Relaxed structures: Ti3AlC2

The amount of P in Ti3AlC2 was varied, by putting it in place of one C atom in cells of 36 and 12 atoms. In each cell the atoms and the lattice relaxed.

P substituting for C in Ti3AlC2 (P63/mmc), 8.33% P, relaxed in PBE (VASP):
{"group": "P31m", "cell": {"a": 5.392, "c": 18.701}, "sites": [["Al", "3c", 0, 0.6681, 0.2486], ["Al", "3c", 0, 0.6714, 0.7531], ["C", "1a", 0, 0, 0.9317], ["C", "2b", "1/3", "2/3", 0.5681], ["C", "2b", "1/3", "2/3", 0.9316], ["C", "3c", 0, 0.333, 0.4275], ["C", "3c", 0, 0.3334, 0.0696], ["P", "1a", 0, 0, 0.5726], ["Ti", "1a", 0, 0, 0.1263], ["Ti", "1a", 0, 0, 0.3712], ["Ti", "2b", "1/3", "2/3", 0.1265], ["Ti", "2b", "1/3", "2/3", 0.37], ["Ti", "3c", 0, 0.3333, 0.8749], ["Ti", "3c", 0, 0.3673, 0.6317], ["Ti", "3c", 0, 0.6517, 0.4958], ["Ti", "3c", 0, 0.6666, 0.0007]]}

P substituting for C in Ti3AlC2 (P63/mmc), 25% P, relaxed in PBE (VASP):
12
Lattice="3.1294 0 0 -1.5647 2.7102 0 0 0 19.2462" pbc="T T T"
C 0 1.807 1.233
Ti 1.565 0.903 2.289
Al 0 0 4.558
Ti 1.565 0.903 6.727
P 0 1.807 8.295
Ti 0 0 9.995
C 1.565 0.903 11.195
Ti 0 1.807 12.312
Al 0 0 14.562
Ti 0 1.807 16.846
C 1.565 0.903 17.901
Ti 0 0 19.188
